Monoclinic YScTa2O8 from first principles

This crystal was built from YLuTa2O8 (C2; itself made from YTaO4 by substitution) by replacing Lu by Sc.

Method
VASP relaxed the cell in PBE, with PBE PAW potentials (O, Sc_sv, Y_sv, Ta_pv), a 520 eV cutoff, Gaussian smearing of 0.02 eV. That geometry also served for r2SCAN+rVV10 (VASP). A copy was also relaxed with the machine-learned potential MACE-MPA-0.

Computing times, on virtual CPUs of a shared server
Method | k-points | One run
PBE (VASP) | 5×5×6 | 3.5 min on 2 CPUs
r2SCAN+rVV10 (VASP) | 5×5×6 | 4.1 min on 6 CPUs
MACE-MPA-0 | n/a | under 1 s on 1 CPU
One run is the wall time to compute the 12-atom cell from scratch, at fixed geometry with those k-points, plus any analysis of its bands, orbitals and charges, which differs between methods.

Properties
Property | Method and value
Band gap (eV) | PBE gives 3.78, r2SCAN+rVV10 gives 4.25
Formation energy (eV/atom) | PBE gives −3.199, MACE-MPA-0 gives −3.351
Volume per atom (Å³) | PBE gives 11.94, MACE-MPA-0 gives 12.00
Bulk modulus (GPa) | MACE-MPA-0 gives 157
Harmonic-mean hole mass (m_e) | PBE gives 2.06

In PBE the gap is indirect; the valence edge is mainly O p; the conduction edge is mainly Ta d and Sc d.

Stability
At 0 K, MACE-MPA-0 finds no imaginary vibration in a supercell of 24 atoms.

Structure
The crystal is monoclinic (C2). Its primitive cell in extended XYZ format, in Å:
12
Lattice="3.4506 -5.4481 -0.0164 3.4506 5.4481 -0.0164 -3.2683 0 3.825" pbc="T T T"
O 3.482 -0.336 2
O 3.265 -3.184 1.584
O -1.499 0.372 3.742
O 1.572 3.125 3.429
O 0.15 -0.336 1.792
O 0.368 -3.184 2.208
O 2.061 3.125 0.363
O 5.132 0.372 0.051
Y 3.451 -1.436 -0.016
Sc 1.816 1.484 1.896
Ta 3.451 4.345 -0.016
Ta 1.816 -4.346 1.896

Y has 8 O at 2.27 to 2.47 Å; Sc has 8 O at 2.17 to 2.47 Å; Ta has 6 O at 1.88 to 2.30 Å.